GeZr3C3Sn (Amm2)

This crystal was built from GeSi3C3Sn (Amm2; itself made from SiC by substitution) by replacing Si by Ta, then replacing Ta by Zr.

PBEsol: plane-wave DFT (our DFT code), gave the structure
HSE06: hybrid DFT (our DFT code), relaxed for itself
PET-MAD-S 1.6: machine-learned potential, relaxed for itself
r2SCAN: meta-GGA DFT (our DFT code), relaxed for itself

Computing times, on virtual CPUs of a shared AMD EPYC server
Method | k-points | One run
PBEsol (our DFT code) | 11×7×7 | 76 s on 1 CPU
OFR2 (VASP) | 11×7×7 | not given
r2SCAN (our DFT code) | 11×7×7 | 68 s on 1 CPU
HISS (our DFT code) | 9×6×6 | 71 s on 6 CPUs
HSE06 (our DFT code) | 9×6×6 | 71 s on 6 CPUs
PET-MAD-S 1.6 | n/a | under 1 s on 1 CPU
One run is the wall time to compute the 8-atom cell from scratch, at fixed geometry with those k-points, plus any analysis of its bands, orbitals and charges, which differs between methods.

A machine-learned potential finds that this structure, once disturbed, distorts and gains at least 378 meV per atom. The formation energy's elemental references include diamond-cubic C. HSE06 tends to make a metal's bands too wide and its moments too large, so a GGA is often nearer to measurement. The density of states is a broadened average over interpolated bands, and can be 20% or more from the value at the Fermi level itself.

The crystal is orthorhombic, Amm2 (No. 38), with a = 3.547 Å, b = 7.668 Å, c = 10.895 Å. Its sites are C 4e (1/2, 0.250, 0.2498), 2a (0, 0, 0.4976); Zr 4d (0, 0.287, 0.1370), 2b (1/2, 0, 0.8414); Ge 2a (0, 0, 0.0153); Sn 2b (1/2, 0, 0.3721).

Method | Formation energy (eV/atom) | Volume per atom (Å³) | Density of states at E_F (states/eV per atom) | Highest phonon at Γ (cm⁻¹)
PBEsol | 0.294 | 18.52 | 0.36 | 573
HSE06 | 0.262 | 18.81 | 0.29 | 586
PET-MAD-S 1.6 | 0.173 | 19.01 | n/a | 607
r2SCAN | 0.159 | 18.98 | 0.33 | 573

It has no band gap in PBEsol. It has none in HISS or HSE06 either.

At 0 K, PBEsol finds it unstable against strain, though HSE06 finds no imaginary vibration at the zone centre. In PBEsol it is unstable against its elements.